Computed properties of UVMoO6 (Cm)

UVMoO6 was built from UTi2O6 (C2/m) by replacing Ti by V, then replacing 50% of the V by Mo in an ordered pattern.

How was it computed?
The geometry is from PBEsol (VASP, 520 eV cutoff) under symmetry constraints. Values from the machine-learned potential PET-OMat-S follow a separate relaxation.

Computing times, on virtual CPUs of a shared Intel Xeon server
Method | k-points | One run
PBEsol (VASP) | 9×9×5 | 4.2 min on 16 CPUs
r2SCAN (VASP) | 9×9×5 | 14 min on 12 CPUs
mTASK (VASP) | 9×9×5 | 26 min on 12 CPUs
HSE06 (VASP) | 5×5×3 | 2.3 h on 16 CPUs
PET-OMat-S | n/a | under 1 s on 1 CPU
One run is the wall time to compute the 9-atom cell from scratch, at fixed geometry with those k-points, plus any analysis of its bands, orbitals and charges, which differs between methods.

PBEsol often misses the gap of magnetic compounds like this one. In compounds of U, Np and Pu the orbital moment opposes the spin and is usually the larger, so a spin moment doesn't compare with a measured moment. A false metallic state tends to favour parallel spins. Real UO2, for one, is an antiferromagnet, and NpO2 and PuO2 have no ordered moment. Spin-orbit coupling is left out of the properties listed below, though it is strong in a 5f shell. PBEsol: Without a Hubbard U, the 5f levels lie too near the Fermi level, and PBEsol's volumes for magnetic 5f compounds are typically 4 to 5% below the measured ones. The spins were started parallel, and another order may lie lower.

What does the calculation predict?
Property | PBEsol | PET-OMat-S
Formation energy (eV/atom) | −2.486 | n/a
Spin moment per atom (μB) | 0.55 | n/a
Volume per atom (Å³) | 12.38 | 13.16
Bulk modulus (GPa) | n/a | 133

What is known of its stability?
At 0 K, PET-OMat-S finds it unstable, with imaginary vibration in a supercell of 72 atoms (down to 44i cm⁻¹).

Where are the atoms?
The crystal is monoclinic (Cm). Its primitive cell in extended XYZ format, in Å:
9
Lattice="5.0556 -1.8729 -0.0257 5.0556 1.8729 -0.0257 -3.4833 0 5.9036" pbc="T T T"
O -2.228 0 4.173
O 8.776 0 1.685
O 1.393 0 2.396
O 5.202 0 3.372
O 0.493 0 5.312
O 6.216 0 0.544
Mo -0.367 0 3.534
V 6.959 0 2.308
U 0.067 0 0.085